Relaxed structures: SrPbCl4

Films of SrPbCl4 with (11-20) faces were cut to different thicknesses. Each has the bulk's composition, and bare surfaces. Indices refer to the conventional cell of the ordered crystal (R-3m). On the cubic axes of the simpler crystal in which Sr and Pb aren't told apart, (11-20) is of the type {110}. The in-plane lattice was held at the bulk's, and all atoms relaxed.

The (11-20) surface of SrPbCl4 (R-3m), 5.0 Å film, relaxed in PBE:
12
Lattice="8.6197 0 0 -2.8911 8.1488 0 0 0 15.496" pbc="T T F"
Cl 4.349 2.849 6.25
Cl 1.379 5.3 6.25
Cl 7.119 0.93 6.557
Cl -1.39 7.219 6.557
Pb -1.446 4.074 6.859
Sr 4.31 0 7.126
Sr 2.864 4.074 8.37
Pb 0 0 8.637
Cl 0.055 3.145 8.939
Cl 5.673 5.004 8.939
Cl 2.825 1.225 9.246
Cl 2.904 6.924 9.246

The (11-20) surface of SrPbCl4 (R-3m), 7.5 Å film, relaxed in PBE:
18
Lattice="8.6197 0 0 -2.8911 8.1488 0 0 0 17.992" pbc="T T F"
Cl 7.14 1.04 6.518
Cl 4.336 3.009 6.494
Cl 1.393 5.14 6.494
Cl -1.412 7.109 6.518
Sr 4.31 0 6.733
Pb -1.446 4.074 6.696
Pb 0 0 8.996
Cl 2.829 1.068 8.996
Cl -0.031 3.103 8.996
Sr 2.864 4.074 8.996
Cl 5.759 5.046 8.996
Cl 2.899 7.081 8.996
Sr 4.31 0 11.259
Pb -1.446 4.074 11.296
Cl 7.14 1.04 11.474
Cl 4.336 3.009 11.498
Cl 1.393 5.14 11.498
Cl -1.412 7.109 11.474

The (11-20) surface of SrPbCl4 (R-3m), 10.0 Å film, relaxed in PBE:
24
Lattice="8.6197 0 0 -2.8911 8.1488 0 0 0 20.4881" pbc="T T F"
Cl 7.036 0.817 6.116
Cl -1.307 7.332 6.116
Cl 4.339 2.926 6.524
Cl 1.39 5.223 6.524
Pb -1.446 4.074 6.659
Sr 4.31 0 6.886
Pb 0 0 8.265
Cl -0.081 2.935 8.726
Cl 5.81 5.213 8.726
Sr 2.864 4.074 8.802
Cl 2.779 0.951 9.176
Cl 2.949 7.197 9.176
Cl 4.395 3.123 11.312
Cl 1.334 5.026 11.312
Sr 4.31 0 11.686
Cl 7.255 1.139 11.762
Cl -1.526 7.01 11.762
Pb -1.446 4.074 12.223
Sr 2.864 4.074 13.603
Pb 0 0 13.829
Cl 2.835 1.149 13.964
Cl 2.893 7 13.964
Cl 0.139 3.258 14.372
Cl 5.59 4.891 14.372
